Relaxed structures: GeSiS4

In GeSiS4, every Ge atom was replaced by Sn or Pb. Each began in the structure of GeSiS4, and the atoms and the lattice relaxed within its symmetry.

PbSiS4 (I-4), held on the lattice of GeSiS4, relaxed in PBEsol (VASP):
{"group": "I-4", "cell": {"a": 5.543, "c": 8.795}, "sites": [["Pb", "2a", 0, 0, 0], ["S", "8g", 0.2001, 0.2337, 0.3664], ["Si", "2c", 0, 0.5, 0.25]]}
